Relaxed structures: Ge2SSe

The amount of Br in strained Ge2SSe was varied, by putting it in place of one Se atom in cells of 32 and 16 atoms. In each cell the atoms and the lattice normal to the strained plane relaxed.

Ge2SSe (Pmn21), under +2.4% of biaxial strain in the (010) plane (on the ordered crystal's own axes), relaxed in rev-vdW-DF2 (VASP):
{"group": "Pmn2_1", "cell": {"a": 3.877, "b": 10.653, "c": 4.458}, "sites": [["Ge", "2a", 0, 0.1325, 0.3846], ["Ge", "2a", 0, 0.6236, 0.1305], ["S", "2a", 0, 0.4025, 0.9852], ["Se", "2a", 0, 0.8939, 0.4997]]}

Br substituting for Se in Ge2SSe (Pmn21), under +2.4% of biaxial strain in the (010) plane (on the ordered crystal's own axes), 12.5% Br, relaxed in rev-vdW-DF2 (VASP):
32
Lattice="8.9159 0 -0.0132 4.4579 7.754 -0.0066 -0.0162 0 10.6827" pbc="T T T"
Se 4.433 1.939 1.093
Se 8.81 1.986 1.148
Se 8.891 5.816 1.086
Se 4.352 5.768 1.155
Ge 6.166 0 1.354
Ge 6.14 3.865 1.435
Ge 10.598 3.889 1.428
Ge 1.332 0 2.045
Ge 2.856 1.918 4.005
Ge 7.218 2.036 3.962
Ge 11.676 5.718 3.956
Ge 7.314 5.836 3.998
S 8.814 0 4.188
S 4.444 0 4.265
S 4.413 3.855 4.261
S 8.871 3.899 4.254
S 6.66 1.947 6.345
S 6.666 5.829 6.348
S 11.118 5.807 6.338
S 2.208 1.925 6.355
Ge 0.651 0 6.599
Ge 5.065 0 6.638
Ge 5.073 3.879 6.639
Ge 9.531 3.875 6.632
Ge 4.043 2.081 9.239
Ge 8.501 5.673 9.233
Ge 8.384 1.916 9.257
Ge 3.926 5.838 9.264
Br 2.25 0 9.55
Se 6.632 0 9.493
Se 6.656 3.858 9.532
Se 11.114 3.896 9.526

Br substituting for Se in Ge2SSe (Pmn21), under +2.4% of biaxial strain in the (010) plane (on the ordered crystal's own axes), 25% Br, relaxed in rev-vdW-DF2 (VASP):
16
Lattice="-4.4579 -3.877 -0.0026 -4.4579 3.877 -0.0026 -0.0061 0 -10.6913" pbc="T T T"
Se -4.574 -1.91 -9.575
Se -4.574 1.91 -9.575
Ge -2.823 0 -9.315
Ge -7.578 0 -8.629
Ge -6.093 -1.854 -6.721
Ge -6.093 1.854 -6.721
S -4.46 0 -6.451
S -0.049 0 -6.506
S -6.664 -1.948 -4.353
S -6.664 1.948 -4.353
Ge -8.22 0 -4.061
Ge -3.828 0 -4.06
Ge -4.832 -2.143 -1.423
Ge -4.832 2.143 -1.423
Br -6.72 0 -1.231
Se -2.288 0 -1.181
